TbEuNi2B8 (I4/mmm)

The starting structure is that of TbNiB4 (I4/mmm), with the Tb on one of its sites replaced by Eu.

Method
VASP relaxed the atoms and the lattice in PBE+U, with PBE PAW potentials (B, Ni_pv, Eu, Tb_3), a 520 eV cutoff, Gaussian smearing of 0.1 eV, U = 6 eV on Eu f and 5×5×5 k-points along the computed cell's own vectors. The spins are collinear and spin–orbit coupling is left out, so no moment has an orbital part. An atom's moment is the part within a sphere round it, so the atoms' moments needn't add up to the cell's. In a test, a search of spin orders like the one below ended with antiparallel spins for three in four known antiferromagnets, and with parallel ones for seven in eight ferromagnets.

Computing times, on virtual CPUs of a shared server
Method | k-points | Work | Runs | Total CPU time
PBE+U (VASP) | 5×5×5 | 1 cell of 24 atoms, relaxed | 5 | 15 h
A total includes any relaxation, mostly from another method's geometry, and further runs for band edges, spin states, other properties or references, whose cells and meshes can differ.

The 4f electrons of Tb are frozen in the core, as in Tb³⁺, so no computed moment includes theirs. By Hund's rules the free ion has 9 μB, from spin and orbit together, and a crystal's field can lower that. The PBE+U formation energy is against the pure elements, each relaxed by the same method, and has no fitted corrections. In a test on known compounds, such values lay typically 0.05 eV per atom from measured enthalpies, and over 0.18 in one case of ten. It doesn't show whether the crystal is stable against other compounds.

Structure
The crystal is tetragonal (I4/mmm). Its 24-atom cell in extended XYZ format, in Å:
24
Lattice="-3.8092 3.8092 4.2928 3.8092 -3.8092 4.2928 3.8092 3.8092 -4.2928" pbc="T T T"
B 2.118 0.86 0
B 1.691 2.949 4.293
B -1.691 2.949 4.293
B 5.501 0.86 0
B 2.949 1.691 4.293
B 0.86 2.118 0
B 0.86 5.501 0
B 2.949 -1.691 4.293
B 2.018 2.018 1.302
B 1.791 1.791 5.595
B -1.791 1.791 2.991
B 1.791 -1.791 2.991
B 1.791 1.791 2.991
B 2.018 2.018 -1.302
B -1.791 1.791 5.595
B 1.791 -1.791 5.595
Ni 2.074 3.809 0
Ni 1.736 0 4.293
Ni 0 1.736 4.293
Ni 3.809 2.074 0
Eu 0 0 1.724
Eu 0 0 6.861
Tb 0 3.809 2.146
Tb 3.809 0 2.146

Spin moments in μB, without the 4f electrons of Tb, in the same order of atoms:
PBE+U: −0.01 −0.01 −0.01 −0.01 −0.01 −0.01 −0.01 −0.01 −0.01 −0.01 −0.01 −0.01 −0.01 −0.01 −0.01 −0.01 0.01 0.01 0.01 0.01 6.62 6.62 0.02 0.02

Results
Property | Method and value
Net spin moment of the 24-atom cell, without the 4f electrons of Tb | PBE+U gives 13.91 μB
Formation energy | PBE+U gives −0.476 eV/atom
Volume | PBE+U gives 10.38 Å³ per atom

In PBE+U the state given has parallel spins, and no gap or one of under 0.1 eV. Its spins started with sizes of 1.5 μB on Ni and 7 μB on Eu. The crystal was first relaxed from a start with the spin of Eu opposed to those of the 3d metals, and two other patterns of signs were then tried at that geometry. The first state is the one given. The nearest other had antiparallel spins that cancel, and lay 5 meV per atom of Eu above it. So small a difference leaves the true order open. The relaxation kept the symmetry of the atoms and their starting spins. Any distortions of under 0.02 Å were then averaged out.